Crystal record: Ga4Al2Sb3N3 (Pm)

Ga4Al2Sb3N3 was built from Ga4Al2P3As3 (Pm; itself made from GaP by substitution) by replacing As by N, then replacing P by Sb.

Method
We optimised the atoms and lattice with plane-wave PBEsol, keeping the symmetry. For comparison we relaxed it with the machine-learned potential PET-MAD-S 1.6.

Computing times, on virtual CPUs of a shared Intel Xeon (Granite Rapids) server
Method | k-points | One run
PBEsol | 5×9×4 | 3.5 min on 1 CPU
r2SCAN | 5×9×4 | 4.8 min on 1 CPU
PET-MAD-S 1.6 | n/a | under 1 s on 1 CPU
One run is the wall time to compute the 12-atom cell from scratch, at fixed geometry with those k-points, plus any analysis of its bands, orbitals and charges, which differs between methods.

An atom moved by 1.8 Å as the cell relaxed, so its bonds may not be those that it was built with. The cell's proportions changed by 59% as it relaxed. A machine-learned potential finds that this structure, once disturbed, distorts and gains at least 8 meV per atom. The density of states is a broadened average over interpolated bands, and can be 20% or more from the value at the Fermi level itself.

Structure
The crystal is monoclinic (Pm). Its primitive cell in extended XYZ format, in Å:
12
Lattice="5.6518 0 0.3348 0 3.1951 0 0.3943 0 12.4753" pbc="T T T"
Al 4.958 1.598 5.181
Al 2.376 0 5.035
Sb 0.966 1.598 10.192
Sb 0.549 0 2.958
Sb 3.761 0 10.355
Ga 4.688 0 0.69
Ga 3.959 0 7.691
Ga 3.36 1.598 2.506
Ga 1.148 1.598 7.535
N 3.218 1.598 4.558
N 2.116 0 6.882
N 4.979 1.598 7.04

Properties
Property | Method and value
Formation energy (eV/atom) | PBEsol gives −0.282, PET-MAD-S 1.6 gives −0.315
Volume per atom (Å³) | PBEsol gives 18.74, PET-MAD-S 1.6 gives 19.06
Density of states within 0.4 eV of E_F (states/eV per atom) | PBEsol gives 0.22

It has no band gap in PBEsol.

Stability
At 0 K, PET-MAD-S 1.6 finds it unstable, with imaginary vibration at the zone centre (down to 31i cm⁻¹).